Hexagonal TiNiGe from first principles

TiNiGe was derived from TiPdGe (P-62m) by replacing Pd by Ni.

r2SCAN: meta-GGA DFT (our DFT code), gave the structure
HSE06: hybrid DFT (our DFT code), at the r2SCAN geometry
PBEsol: plane-wave DFT (our DFT code), relaxed for itself
MACE-MPA-0: machine-learned potential, relaxed for itself

Computing times, on virtual CPUs of a shared AMD EPYC server
Method | k-points | One run
r2SCAN (our DFT code) | 5×5×8 | 46 s on 1 CPU
r2SCAN (GPAW) | 5×5×8 | not given
PBEsol (our DFT code) | 5×5×8 | 24 s on 1 CPU
r2SCAN+rVV10 (our DFT code) | 5×5×8 | 24 s on 1 CPU
HSE06 (our DFT code) | 5×5×8 | 66 s on 4 CPUs
MACE-MPA-0 | n/a | under 1 s on 1 CPU
One run is the wall time to compute the 9-atom cell from scratch, at fixed geometry with those k-points, plus any analysis of its bands, orbitals and charges, which differs between methods.

The properties listed below are for a state with no moment on Ni. HSE06 tends to make a metal's bands too wide and its moments too large, so a GGA is often nearer to measurement. The density of states is a broadened average over interpolated bands, and can be 20% or more from the value at the Fermi level itself.

Property | r2SCAN | HSE06 | PBEsol | MACE-MPA-0
Formation energy (eV/atom) | −0.673 | n/a | −0.720 | −0.651
Volume per atom (Å³) | 13.70 | n/a | 13.49 | 13.98
Bulk modulus (GPa) | n/a | n/a | 175 | 159
Density of states at E_F (states/eV per atom) | 0.59 | 0.35 | 0.66 | n/a
Shear modulus (GPa) | n/a | n/a | 87 | 75
Debye temperature from elasticity (K) | n/a | n/a | 479 | 450
Highest phonon at Γ (cm⁻¹) | n/a | n/a | 313 | 290

It has no band gap in r2SCAN, and the states at the Fermi level are mainly Ti d and Ni d. It has none in HSE06 either.

A sample of this composition has been made, with a cell that fits Pnma (quoted by Wu et al., 2019).

At 0 K, PBEsol finds no imaginary vibration in a supercell of 144 atoms, though MACE-MPA-0 finds a vibration that is very soft or unstable.

The crystal is hexagonal (P-62m). Its primitive cell in POSCAR format:
TiNiGe
1.0
6.2076 0 0
-3.1038 5.3759 0
0 0 3.6947
Ti Ge Ni
3 3 3
Direct
0.4229 0 0
0.5771 0.5771 0
0 0.4229 0
0 0 0
0.3333 0.6667 0.5
0.6667 0.3333 0.5
0.7509 0 0.5
0.2491 0.2491 0.5
0 0.7509 0.5